Relaxed structures: TiSn3S4Se4

Biaxial strain was applied to TiSn3S4Se4 in the (0001) plane. Positive strain is tensile. Indices refer to the conventional cell of the ordered crystal (P3m1). The atoms and the rest of the lattice relaxed, so that the only stress is the imposed one.

TiSn3S4Se4 (P3m1), -1.5% biaxial strain in the (0001) plane, relaxed in PBE+D3(BJ) (VASP):
{"group": "P3m1", "cell": {"a": 3.628, "c": 23.921}, "sites": [["S", "1a", 0, 0, 0.8803], ["S", "1b", "1/3", "2/3", 0.0014], ["S", "1b", "1/3", "2/3", 0.5003], ["S", "1b", "1/3", "2/3", 0.7554], ["Se", "1a", 0, 0, 0.3782], ["Se", "1b", "1/3", "2/3", 0.2392], ["Se", "1c", "2/3", "1/3", 0.1186], ["Se", "1c", "2/3", "1/3", 0.6324], ["Sn", "1a", 0, 0, 0.5632], ["Sn", "1c", "2/3", "1/3", 0.3088], ["Sn", "1c", "2/3", "1/3", 0.8181], ["Ti", "1a", 0, 0, 0.0539]]}

TiSn3S4Se4 (P3m1), -0.75% biaxial strain in the (0001) plane, relaxed in PBE+D3(BJ) (VASP):
{"group": "P3m1", "cell": {"a": 3.656, "c": 23.794}, "sites": [["S", "1a", 0, 0, 0.8804], ["S", "1b", "1/3", "2/3", 0.0018], ["S", "1b", "1/3", "2/3", 0.5003], ["S", "1b", "1/3", "2/3", 0.7556], ["Se", "1a", 0, 0, 0.3781], ["Se", "1b", "1/3", "2/3", 0.2391], ["Se", "1c", "2/3", "1/3", 0.1184], ["Se", "1c", "2/3", "1/3", 0.6323], ["Sn", "1a", 0, 0, 0.5632], ["Sn", "1c", "2/3", "1/3", 0.3087], ["Sn", "1c", "2/3", "1/3", 0.8182], ["Ti", "1a", 0, 0, 0.0539]]}

TiSn3S4Se4 (P3m1), +0.75% biaxial strain in the (0001) plane, relaxed in PBE+D3(BJ) (VASP):
{"group": "P3m1", "cell": {"a": 3.711, "c": 23.519}, "sites": [["S", "1a", 0, 0, 0.8805], ["S", "1b", "1/3", "2/3", 0.0022], ["S", "1b", "1/3", "2/3", 0.5004], ["S", "1b", "1/3", "2/3", 0.756], ["Se", "1a", 0, 0, 0.3779], ["Se", "1b", "1/3", "2/3", 0.2388], ["Se", "1c", "2/3", "1/3", 0.118], ["Se", "1c", "2/3", "1/3", 0.6324], ["Sn", "1a", 0, 0, 0.5632], ["Sn", "1c", "2/3", "1/3", 0.3085], ["Sn", "1c", "2/3", "1/3", 0.8185], ["Ti", "1a", 0, 0, 0.0535]]}

TiSn3S4Se4 (P3m1), +1.5% biaxial strain in the (0001) plane, relaxed in PBE+D3(BJ) (VASP):
{"group": "P3m1", "cell": {"a": 3.739, "c": 23.366}, "sites": [["S", "1a", 0, 0, 0.8808], ["S", "1b", "1/3", "2/3", 0.0025], ["S", "1b", "1/3", "2/3", 0.5004], ["S", "1b", "1/3", "2/3", 0.7563], ["Se", "1a", 0, 0, 0.3777], ["Se", "1b", "1/3", "2/3", 0.2385], ["Se", "1c", "2/3", "1/3", 0.1178], ["Se", "1c", "2/3", "1/3", 0.6324], ["Sn", "1a", 0, 0, 0.5632], ["Sn", "1c", "2/3", "1/3", 0.3082], ["Sn", "1c", "2/3", "1/3", 0.8188], ["Ti", "1a", 0, 0, 0.0533]]}

TiSn3S4Se4 (P3m1), +1.5% biaxial strain in the (0001) plane, other dimensions held, relaxed in PBE+D3(BJ) (VASP):
{"group": "P3m1", "cell": {"a": 3.739, "c": 23.663}, "sites": [["S", "1a", 0, 0, 0.88], ["S", "1b", "1/3", "2/3", 0.0033], ["S", "1b", "1/3", "2/3", 0.501], ["S", "1b", "1/3", "2/3", 0.7568], ["Se", "1a", 0, 0, 0.3769], ["Se", "1b", "1/3", "2/3", 0.2393], ["Se", "1c", "2/3", "1/3", 0.1175], ["Se", "1c", "2/3", "1/3", 0.6316], ["Sn", "1a", 0, 0, 0.5631], ["Sn", "1c", "2/3", "1/3", 0.3082], ["Sn", "1c", "2/3", "1/3", 0.8186], ["Ti", "1a", 0, 0, 0.0537]]}
